TaW2Mo2N5 (P3m1)

The starting structure is that of WN (P-6m2), with 2/5 of the W replaced by Mo and 1/5 of the W replaced by Ta in one ordered arrangement.

Method
Structure relaxed by PBE in a DFT program. Relaxed separately: the machine-learned potential PET-OMat-S and r2SCAN.

Computing times, on virtual CPUs of a shared Intel Xeon (Granite Rapids) server
Method | k-points | One run
PBE | 12×12×2 | 50 s on 1 CPU
r2SCAN | 12×12×2 | 30 s on 1 CPU
PET-OMat-S | n/a | under 1 s on 1 CPU
One run is the wall time to compute the 10-atom cell from scratch, at fixed geometry with those k-points, plus any analysis of its bands, orbitals and charges, which differs between methods.

The density of states is a broadened average over interpolated bands, and can be 20% or more from the value at the Fermi level itself.

Structure
The crystal is trigonal (P3m1). Its primitive cell in POSCAR format:
TaW2Mo2N5
1.0
2.8933 0 0
-1.4466 2.5056 0
0 0 14.3583
N Mo Ta W
5 2 1 2
Direct
0.6667 0.3333 0.9963
0.6667 0.3333 0.2019
0.6667 0.3333 0.4002
0.6667 0.3333 0.6018
0.6667 0.3333 0.7996
0 0 0.1011
0 0 0.2979
0 0 0.4989
0 0 0.701
0 0 0.9015

Properties
Property | PBE | PET-OMat-S | r2SCAN
Formation energy (eV/atom) | −0.365 | −0.476 | −0.483
Volume per atom (Å³) | 10.41 | 10.42 | 10.28
Bulk modulus (GPa) | n/a | 344 | n/a
Density of states at E_F (states/eV per atom) | 0.45 | n/a | 0.43

It has no band gap in PBE, and the states at the Fermi level are mainly Mo d and W d. With 16×16×3 k-points in place of 12×12×2, PBE gives a density of states at E_F of 0.49 states/eV per atom.

Stability
At 0 K, PET-OMat-S finds no imaginary vibration in a supercell of 40 atoms.